Relaxed structures: Ag4ClI3

Shear strain was applied to Ag4ClI3 between [1-100] and [0001]. The strain is the decrease of the right angle between them, in hundredths of a radian. Only the atoms relaxed in the strained cells.

Ag4ClI3 (P3m1), +1.5% shear strain between [1-100] and [0001], relaxed in PBE+D3(BJ) (VASP):
{"group": "Cm", "cell": {"a": 7.623, "b": 4.401, "c": 13.99, "beta": 90.86}, "sites": [["Ag", "2a", 0.0025, 0, 0.8277], ["Ag", "2a", 0.1651, 0.5, 0.9506], ["Ag", "2a", 0.3344, 0, 0.4215], ["Ag", "2a", 0.4995, 0.5, 0.3106], ["Cl", "2a", 0.4986, 0.5, 0.0157], ["I", "2a", 0.0031, 0, 0.5172], ["I", "2a", 0.1664, 0.5, 0.7409], ["I", "2a", 0.3305, 0, 0.2158]]}

Ag4ClI3 (P3m1), +3% shear strain between [1-100] and [0001], relaxed in PBE+D3(BJ) (VASP):
{"group": "Cm", "cell": {"a": 7.624, "b": 4.401, "c": 13.992, "beta": 91.72}, "sites": [["Ag", "2a", 0.0076, 0, 0.8275], ["Ag", "2a", 0.16, 0.5, 0.9513], ["Ag", "2a", 0.3364, 0, 0.4214], ["Ag", "2a", 0.4991, 0.5, 0.3104], ["Cl", "2a", 0.4939, 0.5, 0.0154], ["I", "2a", 0.0072, 0, 0.5171], ["I", "2a", 0.1682, 0.5, 0.7412], ["I", "2a", 0.3277, 0, 0.2157]]}

Ag4ClI3 (P3m1), +4.5% shear strain between [1-100] and [0001], relaxed in PBE+D3(BJ) (VASP):
{"group": "Cm", "cell": {"a": 7.625, "b": 4.401, "c": 13.994, "beta": 92.58}, "sites": [["Ag", "2a", 0.041, 0, 0.826], ["Ag", "2a", 0.1326, 0.5, 0.9573], ["Ag", "2a", 0.3363, 0, 0.4207], ["Ag", "2a", 0.4942, 0.5, 0.3097], ["Cl", "2a", 0.4697, 0.5, 0.0119], ["I", "2a", 0.0104, 0, 0.5163], ["I", "2a", 0.1961, 0.5, 0.7438], ["I", "2a", 0.3196, 0, 0.2144]]}
